Tetragonal MgZnC from first principles

This crystal was built from Mg2C (Fm-3m) by making a 2 + 2 superlattice of Mg and Zn (001) planes.

Method
Structure relaxed by HSE06 in the program VASP. Relaxed separately: r2SCAN (VASP) and the machine-learned potential PET-OMat-S.

Computing times, on virtual CPUs of a shared Intel Xeon server
Method | k-points | One run
HSE06 (VASP) | 5×5×2 | 5.4 min on 16 CPUs
r2SCAN (VASP) | 6×6×2 | 4.6 min on 1 CPU
TM (VASP) | 6×6×2 | 90 s on 4 CPUs
HSE06+BSE (VASP) | 9×9×3 | 22 min on 16 CPUs
PET-OMat-S | n/a | under 1 s on 1 CPU
One run is the wall time to compute the 12-atom cell from scratch, at fixed geometry with those k-points, plus any analysis of its bands, orbitals and charges, which differs between methods. Semilocal runs correct the energies, forces and stresses of HSE06 (VASP) for a coarse k-mesh, and a single run's time leaves them out. The time of a method with +BSE in its name includes its semilocal bands and screening, but not the run whose gap it borrows.

A machine-learned potential finds that this structure, once disturbed, distorts and gains at least 43 meV per atom. The formation energy's elemental references include diamond-cubic C. Optical values are for the mean permittivity over polarisations, from direct transitions, broadened by 0.1 eV or more, and lack excitons, local fields and phonons. They have a k-mesh of their own (14×14×4), which can leave them a few per cent off. For HSE06 they come from its own bands, often on a coarser mesh. The onset of absorption is not the band gap. In tests on known crystals, it was typically 23% too low in PBEsol and 8% too low in r2SCAN, but 9% too high with the hybrid HSE06. The HSE06 k-mesh is coarse, which can put its gap about 0.05 eV off.

Properties
Property | Method and value
Band gap (eV) | HSE06 gives 1.10, r2SCAN gives 0.78
Formation energy (eV/atom) | HSE06 gives 0.439, r2SCAN gives 0.359, PET-OMat-S gives 0.451
Volume per atom (Å³) | HSE06 gives 12.31, r2SCAN gives 12.24, PET-OMat-S gives 12.61
Onset of strong absorption (10 per μm), in eV | HSE06 gives 2.87, r2SCAN gives 2.29

In HSE06 the gap is indirect; the valence edge is mainly C p. TM typically makes a semiconductor's gap 1.0 eV too narrow. TM in the program VASP disagrees on the band gap, giving 0.35 eV. PBEsol in the program VASP disagrees on the band gap, giving 0.38 eV.

Stability
At 0 K, PBEsol in the program VASP finds no imaginary vibration at the zone centre, though PET-OMat-S finds it unstable, with imaginary vibration at the zone centre (down to 27i cm⁻¹). In HSE06 it is unstable against its elements.

Structure
data_MgZnC
_symmetry_space_group_name_H-M 'P4/mmm'
_symmetry_Int_Tables_number 123
_cell_length_a 3.744
_cell_length_b 3.744
_cell_length_c 10.535
_cell_angle_alpha 90
_cell_angle_beta 90
_cell_angle_gamma 90
loop_
_atom_site_label
_atom_site_fract_x
_atom_site_fract_y
_atom_site_fract_z
C1 0 0 0.2525
C2 0.5 0.5 0
C3 0.5 0.5 0.5
Zn1 0 0.5 0.3774
Mg1 0 0.5 0.1279